Relaxed structures: RbAuBr3

Films of RbAuBr3 with (010) faces were cut to different thicknesses. Each has the bulk's composition, and bare surfaces. The in-plane lattice was held at the bulk's, and all atoms relaxed.

RbAuBr3 (C2/m), relaxed in PBE (GPAW):
{"group": "C2/m", "cell": {"a": 12.922, "b": 7.491, "c": 8.507, "beta": 117.38}, "sites": [["Au", "2a", 0, 0, 0], ["Au", "2d", 0, 0.5, 0.5], ["Br", "4i", 0.214, 0.5, 0.6329], ["Br", "8j", 0.0393, 0.2362, 0.8244], ["Rb", "4i", 0.2248, 0.5, 0.2266]]}

The (010) surface of RbAuBr3 (C2/m), 7.5 Å film, relaxed in PBE (GPAW):
20
Lattice="11.7539 0.0827 0 -1.9155 8.2906 0 0 0 20.2438" pbc="T T F"
Br 4.838 2.39 6.732
Br 5 5.983 6.732
Br 8.459 3.512 8.099
Br 1.38 4.862 8.099
Au -0.958 4.145 8.179
Au 4.919 4.187 8.467
Rb 8.709 0.103 8.641
Rb 1.129 8.27 8.641
Br -0.03 1.746 9.966
Br 9.868 6.627 9.966
Br 4.949 2.441 10.278
Br 4.89 5.933 10.278
Rb 1.874 4.207 11.603
Rb 7.964 4.166 11.603
Au 0 0 11.777
Au 5.877 0.041 12.065
Br 8.214 0.758 12.145
Br 1.624 7.615 12.145
Br 0.081 1.796 13.512
Br 9.757 6.577 13.512

The (010) surface of RbAuBr3 (C2/m), 11.2 Å film, relaxed in PBE (GPAW):
30
Lattice="11.7539 0.0827 0 -1.9155 8.2906 0 0 0 23.9755" pbc="T T F"
Br 4.771 2.4 6.496
Br 5.068 5.973 6.496
Au 4.919 4.187 8.221
Br 8.464 3.49 8.336
Br 1.375 4.884 8.336
Au -0.958 4.145 8.403
Rb 2.891 0.021 8.515
Rb 8.863 0.062 8.515
Br 4.899 2.437 10.021
Br 4.94 5.936 10.021
Br 0.05 1.772 10.191
Br 9.788 6.601 10.191
Au 0 0 11.988
Au 5.877 0.041 11.988
Br 8.239 0.723 11.988
Rb 2.207 4.175 11.988
Rb 7.631 4.199 11.988
Br 1.6 7.65 11.988
Br 0.05 1.772 13.784
Br 9.788 6.601 13.784
Br 4.899 2.437 13.954
Br 4.94 5.936 13.954
Rb 2.891 0.021 15.461
Rb 8.863 0.062 15.461
Br 8.464 3.49 15.639
Au -0.958 4.145 15.573
Br 1.375 4.884 15.639
Au 4.919 4.187 15.754
Br 4.771 2.4 17.48
Br 5.068 5.973 17.48

The (010) surface of RbAuBr3 (C2/m), 14.9 Å film, relaxed in PBE (GPAW):
40
Lattice="11.7539 0.0827 0 -1.9155 8.2906 0 0 0 27.7072" pbc="T T F"
Br 4.808 2.395 6.542
Br 5.031 5.978 6.542
Br 8.454 3.518 8.294
Au 4.919 4.187 8.267
Br 1.384 4.855 8.294
Au -0.958 4.145 8.365
Rb 8.794 0.095 8.558
Rb 1.044 8.278 8.558
Br 0.045 1.769 10.08
Br 4.938 2.431 10.065
Br 4.901 5.942 10.065
Br 9.794 6.604 10.08
Au 0 0 11.866
Rb 2.261 4.166 11.968
Rb 7.577 4.207 11.968
Au 5.877 0.041 12.069
Br 8.236 0.737 12.074
Br 1.603 7.636 12.074
Br 0.078 1.78 13.648
Br 9.76 6.593 13.648
Br 4.841 2.407 14.059
Br 4.998 5.967 14.059
Br 8.438 3.532 15.634
Au -0.958 4.145 15.638
Br 1.401 4.841 15.634
Rb 2.658 0.02 15.739
Rb 7.18 8.353 15.739
Au 4.919 4.187 15.841
Br -0.018 1.756 17.642
Br 4.875 2.417 17.627
Br 4.964 5.956 17.627
Br 9.857 6.618 17.642
Rb 1.959 4.199 19.149
Rb 7.879 4.174 19.149
Au 5.877 0.041 19.342
Au 0 0 19.44
Br 8.219 0.751 19.413
Br 1.62 7.622 19.413
Br 0.112 1.791 21.165
Br 9.727 6.582 21.165
